Crystal record: K4NaLiB2P4 (Cm)

This crystal was built from K2NaBP2 (C2/m) by replacing 50% of the Na by Li in an ordered pattern.

The geometry is from PBEsol (GPAW, 500 eV cutoff) under symmetry constraints. Single-point runs followed with the hybrid HSE06 (VASP). Values from the machine-learned potential MACE-MPA-0 follow a separate relaxation.

Computing times, on virtual CPUs of a shared Intel Xeon server
Method | k-points | One run
PBEsol (GPAW) | 5×5×2 | 3.5 min on 2 CPUs
r2SCAN (GPAW) | 5×5×2 | 6.4 min on 6 CPUs
HSE06 (VASP) | 3×3×1 | not given
DD-r2SCANH (VASP) | 3×3×1 | not given
MACE-MPA-0 | n/a | under 1 s on 1 CPU
One run is the wall time to compute the 12-atom cell from scratch, at fixed geometry with those k-points, plus any analysis of its bands, orbitals and charges, which differs between methods. One run of DD-r2SCANH (VASP) leaves out the run for its permittivity.

The formation energy's elemental references include orthorhombic P.

Property | Method and value
Band gap (eV) | PBEsol gives 1.76, HSE06 gives 2.52
Formation energy (eV/atom) | PBEsol gives −0.380, MACE-MPA-0 gives −0.434
Volume per atom (Å³) | PBEsol gives 25.08, MACE-MPA-0 gives 25.54
Bulk modulus (GPa) | PBEsol gives 23, MACE-MPA-0 gives 23

In PBEsol the gap is indirect; the valence edge is mainly P p. The hybrid DD-r2SCANH in the program VASP disagrees on the band gap, giving 3.21 eV.

At 0 K, PBEsol finds no imaginary vibration at the zone centre. Its PBEsol energy of mixing from K2NaBP2 and K2LiBP2 in the C2/m structure is +5 meV/atom.

The crystal is monoclinic (Cm). Its primitive cell in POSCAR format:
K4NaLiB2P4
1.0
6.0354 -2.4339 -0.0176
6.0354 2.4339 -0.0176
-6.0048 0 10.2597
B Li Na P K
2 1 1 4 4
Direct
0.9871 0.9871 0.9923
0.0095 0.0095 0.5063
0.2031 0.2031 0.8712
0.7931 0.7931 0.1334
0.0334 0.0334 0.3705
0.9876 0.9876 0.643
0.1579 0.1579 0.075
0.8164 0.8164 0.9065
0.3282 0.3282 0.4083
0.6853 0.6853 0.5968
0.4905 0.4905 0.8258
0.508 0.508 0.1709